Computed properties of La2Pt2GaGe5 (Amm2)

This crystal was derived from LaNiGa3 (I4mm) by replacing Ni by Pt, then replacing 83.3% of the Ga by Ge in an ordered pattern.

r2SCAN: meta-GGA DFT (VASP), gave the structure
SevenNet-l3i5: machine-learned potential, relaxed for itself

Computing times, on virtual CPUs of a shared Intel Xeon server
Method | k-points | One run
r2SCAN (VASP) | 6×6×5 | not given
r2SCAN (GPAW) | 6×6×5 | 4.6 min on 8 CPUs
MS0 (VASP) | 6×6×5 | not given
SevenNet-l3i5 | n/a | under 1 s on 1 CPU
One run is the wall time to compute the 10-atom cell from scratch, at fixed geometry with those k-points, plus any analysis of its bands, orbitals and charges, which differs between methods.

The density of states is a broadened average over interpolated bands, and can be 20% or more from the value at the Fermi level itself.

data_La2Pt2GaGe5
_symmetry_space_group_name_H-M 'Amm2'
_symmetry_Int_Tables_number 38
_cell_length_a 6.375
_cell_length_b 6.372
_cell_length_c 9.963
_cell_angle_alpha 90
_cell_angle_beta 90
_cell_angle_gamma 90
loop_
_atom_site_label
_atom_site_fract_x
_atom_site_fract_y
_atom_site_fract_z
Pt1 0 0 0.6432
Pt2 0.5 0 0.1454
Ga1 0.5 0 0.8986
Ge1 0 0 0.396
Ge2 0.2512 0.2513 0.2532
La1 0 0 0.993
La2 0.5 0 0.4914

Method | Formation energy (eV/atom) | Volume per atom (Å³) | Bulk modulus (GPa) | Density of states within 0.4 eV of E_F (states/eV per atom)
r2SCAN | −0.836 | 20.23 | n/a | 0.30
SevenNet-l3i5 | −0.791 | 20.69 | 98 | n/a

It has no band gap in r2SCAN.

At 0 K, SevenNet-l3i5 finds no imaginary vibration in a supercell of 80 atoms. Its r2SCAN energy of mixing from LaPtGa3 and LaPtGe3 in the I4mm structure is −8 meV/atom.